Relaxed structures: Rb6HgS4

In Rb6HgS4, one S atom in 16 (8-fold site) was replaced by N, P or Br. All runs used one cell of 44 atoms, in which the atoms and the lattice relaxed.

Rb6HgS4 (P63mc), relaxed in r2SCAN:
{"group": "P6_3mc", "cell": {"a": 10.395, "c": 8.016}, "sites": [["Hg", "2b", "1/3", "2/3", 0.2944], ["Rb", "6c", 0.0559, 0.528, 0.673], ["Rb", "6c", 0.1488, 0.2976, 0.9988], ["S", "2b", "1/3", "2/3", 0.9625], ["S", "6c", 0.1939, 0.3878, 0.3932]]}

Rb6HgS4 (P63mc), relaxed in PBEsol:
{"group": "P6_3mc", "cell": {"a": 10.261, "c": 7.937}, "sites": [["Hg", "2b", "1/3", "2/3", 0.2928], ["Rb", "6c", 0.0579, 0.5289, 0.6725], ["Rb", "6c", 0.1486, 0.2972, 0.0006], ["S", "2b", "1/3", "2/3", 0.9619], ["S", "6c", 0.1937, 0.3875, 0.3927]]}

N substituting for S (8-fold site) in Rb6HgS4 (P63mc), 1 in 16, spin-polarized, relaxed in r2SCAN:
44
Lattice="10.31 -0.0015 0.0237 -5.1563 8.9279 -0.0237 0.0365 -0.0211 16.0629" pbc="T T T"
Rb -2.823 7.581 0.222
Rb 5.244 0.507 1.353
Rb 7.336 4.131 1.353
Rb 2.905 4.274 1.428
Hg -0.235 6.086 2.571
S 0.015 3.446 3.152
N -2.063 7.142 3.216
S 2.177 7.19 3.152
S 5.163 2.97 3.67
Rb 2.331 1.154 3.903
Rb 5.32 6.331 3.903
Rb 8.031 1.314 4.064
Rb 2.203 4.679 5.35
Rb -2.108 4.764 5.383
Rb -0.026 8.37 5.383
Hg 5.182 2.959 6.33
S 3.007 1.691 7.081
S 5.192 5.477 7.081
S 7.32 1.725 7.19
S 0.007 5.947 7.709
Rb 0.023 2.642 7.985
Rb -2.872 7.609 8.031
Rb 2.878 7.585 7.985
Rb 5.15 0.493 9.422
Rb 3.043 4.194 9.386
Rb 7.301 4.22 9.422
Hg 0.025 5.937 10.37
S 0.032 3.436 11.157
S -2.146 7.19 11.155
S 2.194 7.181 11.157
S 5.135 2.986 11.772
Rb 8.008 1.328 12.016
Rb 2.293 1.294 12.118
Rb 5.18 6.294 12.118
Rb -2.099 4.728 13.437
Rb 2.155 4.707 13.433
Rb 0.01 8.38 13.437
Hg 5.174 2.964 14.435
S 7.366 1.698 15.174
S 3.04 1.678 15.271
S 5.221 5.455 15.271
S 0.013 5.944 15.793
Rb 0.045 2.644 16.049
Rb 2.887 7.566 16.049

N substituting for S (8-fold site) in Rb6HgS4 (P63mc), 1 in 16, spin-polarized, relaxed in PBEsol:
44
Lattice="10.1767 0.0013 0.0253 -5.0873 8.8139 -0.0253 0.0389 -0.0225 15.8969" pbc="T T T"
Rb 0.01 2.625 -0.004
Rb 2.821 7.494 -0.004
Rb -2.785 7.485 0.235
Rb 5.175 0.525 1.332
Rb 7.222 4.071 1.332
Rb 2.879 4.214 1.41
Hg -0.239 6.015 2.53
S 0.018 3.412 3.11
S 2.143 7.093 3.11
N -2.038 7.053 3.178
S 5.094 2.936 3.631
Rb 2.297 1.134 3.877
Rb 5.256 6.258 3.877
Rb 7.928 1.3 4.028
Rb 2.169 4.625 5.293
Rb -2.065 4.713 5.326
Rb -0.025 8.247 5.326
Hg 5.119 2.921 6.256
S 2.968 1.669 7.007
S 5.128 5.41 7.007
S 7.234 1.7 7.111
S 0.015 5.868 7.627
Rb 0.026 2.604 7.919
Rb 2.847 7.491 7.919
Rb -2.831 7.511 7.955
Rb 5.087 0.501 9.322
Rb 3.019 4.134 9.288
Rb 7.199 4.159 9.322
Hg 0.028 5.86 10.253
S 0.035 3.389 11.04
S -2.117 7.099 11.035
S 2.172 7.091 11.04
S 5.075 2.947 11.643
Rb 7.912 1.309 11.908
Rb 2.267 1.277 12
Rb 5.117 6.214 12
Rb -2.054 4.677 13.299
Rb 2.116 4.655 13.289
Rb 0.012 8.256 13.299
Hg 5.11 2.927 14.271
S 7.277 1.675 15.014
S 3.002 1.655 15.104
S 5.158 5.388 15.104
S 0.021 5.865 15.637

P substituting for S (8-fold site) in Rb6HgS4 (P63mc), 1 in 16, spin-polarized, relaxed in r2SCAN:
44
Lattice="10.4165 0.0286 -0.0154 -5.1835 9.0353 0.0154 -0.0239 0.0138 16.0223" pbc="T T T"
Rb 0.025 2.683 0.004
Rb 2.922 7.701 0.004
Rb 5.26 0.577 1.371
Rb 7.363 4.221 1.371
Rb 2.999 4.311 1.383
Hg -0.133 6.12 2.377
S 0.007 3.525 3.146
P -2.205 7.316 3.131
S 2.184 7.295 3.146
S 5.247 3.013 3.729
Rb 8.16 1.331 3.989
Rb 2.338 1.474 4.027
Rb 5.126 6.302 4.027
Rb -2.205 4.691 5.409
Rb 2.098 4.831 5.397
Rb 0.068 8.628 5.409
Hg 5.187 3.048 6.387
S 3.03 1.777 7.187
S 7.386 1.778 7.163
S 5.209 5.551 7.187
S -0.029 6.059 7.705
Rb -0.001 2.717 8.002
Rb -2.889 7.711 8.031
Rb 2.88 7.706 8.002
Rb 5.202 0.524 9.4
Rb 3.037 4.289 9.408
Rb 7.38 4.296 9.4
Hg -0.005 6.046 10.374
S 0.001 3.528 11.155
S -2.173 7.297 11.197
S 2.178 7.299 11.155
S 5.213 3.033 11.7
Rb 2.331 1.372 11.992
Rb 8.098 1.367 11.966
Rb 5.21 6.359 11.992
Rb -2.151 4.757 13.409
Rb 2.172 4.788 13.401
Rb 0.038 8.548 13.409
Hg 5.212 3.033 14.356
S 7.398 1.772 15.126
S 3.036 1.777 15.156
S 5.212 5.546 15.156
S 0.034 6.023 15.716
Rb -2.861 7.694 15.909

P substituting for S (8-fold site) in Rb6HgS4 (P63mc), 1 in 16, spin-polarized, relaxed in PBEsol:
44
Lattice="10.2844 0.0238 -0.0163 -5.1215 8.9185 0.0163 -0.0254 0.0146 15.8622" pbc="T T T"
Rb 0.021 2.64 0.014
Rb 2.887 7.604 0.014
Rb 5.181 0.581 1.36
Rb 2.973 4.245 1.368
Rb 7.25 4.165 1.36
Hg -0.131 6.037 2.339
S 0.008 3.477 3.103
P -2.179 7.22 3.103
S 2.155 7.197 3.103
S 5.172 2.975 3.688
Rb 8.053 1.312 3.953
Rb 2.298 1.439 4.003
Rb 5.065 6.232 4.003
Rb -2.165 4.641 5.349
Rb 2.057 4.774 5.333
Rb 0.061 8.497 5.349
Hg 5.117 3.007 6.31
S 2.988 1.751 7.114
S 7.292 1.751 7.079
S 5.14 5.479 7.114
S -0.024 5.976 7.627
Rb -0.003 2.674 7.939
Rb 2.846 7.608 7.939
Rb -2.849 7.607 7.954
Rb 5.138 0.533 9.3
Rb 3.01 4.224 9.309
Rb 7.27 4.226 9.3
Hg -0.007 5.965 10.258
S -0.003 3.478 11.043
S 2.149 7.206 11.043
S -2.149 7.203 11.076
S 5.145 2.991 11.578
Rb 2.297 1.35 11.882
Rb 7.995 1.346 11.868
Rb 5.142 6.278 11.882
Rb -2.114 4.707 13.274
Rb 2.131 4.731 13.263
Rb 0.029 8.42 13.274
Hg 5.143 2.992 14.203
S 7.298 1.748 14.976
S 2.99 1.752 14.996
S 5.141 5.477 14.996
S 0.037 5.94 15.561
Rb -2.836 7.599 15.781

Br substituting for S (8-fold site) in Rb6HgS4 (P63mc), 1 in 16, spin-polarized, relaxed in r2SCAN:
44
Lattice="10.5099 -0.0155 -0.0472 -5.2684 9.0941 0.0472 -0.0739 0.0426 16.0402" pbc="T T T"
Rb 5.311 0.481 1.312
Rb 3.307 4.143 1.287
Rb 7.481 4.239 1.312
Hg 0.39 5.827 2.188
S -0.097 3.553 3.203
S 2.116 7.386 3.203
Br -2.431 7.456 3.207
S 5.277 3.006 3.694
Rb 8.168 1.337 4.011
Rb 2.297 1.53 4.04
Rb 5.065 6.325 4.04
Rb -2.316 4.757 5.511
Rb 2.047 4.871 5.496
Rb -0.036 8.706 5.511
Hg 5.172 3.066 6.418
S 2.991 1.802 7.177
S 7.377 1.793 7.169
S 5.177 5.587 7.177
S -0.114 6.118 7.725
Rb -0.069 2.718 8.054
Rb -3.021 7.796 8.105
Rb 2.853 7.78 8.054
Rb 5.198 0.522 9.407
Rb 3 4.32 9.431
Rb 7.388 4.317 9.407
Hg -0.07 6.093 10.419
S -0.053 3.564 11.196
S 2.129 7.342 11.196
S -2.254 7.353 11.248
S 5.215 3.042 11.686
Rb 8.145 1.35 11.978
Rb 2.287 1.38 11.988
Rb 5.19 6.408 11.988
Rb -2.256 4.79 13.397
Rb 2.128 4.824 13.409
Rb -0.035 8.637 13.397
Hg 5.219 3.039 14.325
S 3.018 1.783 15.16
S 7.401 1.779 15.159
S 5.206 5.574 15.16
S -0.108 6.115 15.712
Rb -3.026 7.8 15.843
Rb -0.047 2.687 16.023
Rb 2.891 7.776 16.023

Br substituting for S (8-fold site) in Rb6HgS4 (P63mc), 1 in 16, spin-polarized, relaxed in PBEsol:
44
Lattice="10.3719 -0.0123 -0.0504 -5.1966 8.9762 0.0504 -0.0784 0.0453 15.8964" pbc="T T T"
Rb 5.246 0.495 1.293
Rb 3.278 4.084 1.262
Rb 7.369 4.173 1.293
Hg 0.374 5.76 2.169
S -0.107 3.51 3.176
S 2.082 7.302 3.176
Br -2.384 7.352 3.168
S 5.203 2.972 3.657
Rb 8.06 1.323 3.99
Rb 2.259 1.507 4.012
Rb 4.999 6.254 4.012
Rb 1.999 4.822 5.444
Rb -2.276 4.706 5.469
Rb -0.038 8.582 5.469
Hg 5.098 3.033 6.332
S 2.947 1.782 7.104
S 7.276 1.775 7.095
S 5.106 5.521 7.104
S -0.115 6.042 7.657
Rb -0.071 2.679 7.997
Rb -2.986 7.7 8.047
Rb 2.819 7.686 7.997
Rb 5.127 0.539 9.317
Rb 2.976 4.258 9.341
Rb 7.271 4.254 9.317
Hg -0.071 6.017 10.308
S -0.053 3.519 11.089
S -2.226 7.261 11.143
S 2.101 7.25 11.089
S 5.147 3.004 11.577
Rb 8.044 1.332 11.885
Rb 2.251 1.362 11.896
Rb 5.121 6.333 11.896
Rb -2.209 4.737 13.273
Rb 2.079 4.776 13.283
Rb -0.032 8.508 13.273
Hg 5.148 3.004 14.183
S 2.977 1.763 15.017
S 7.305 1.759 15.016
S 5.137 5.505 15.017
S -0.108 6.038 15.573
Rb -2.992 7.703 15.716
Rb -0.048 2.647 15.901
Rb 2.859 7.682 15.901
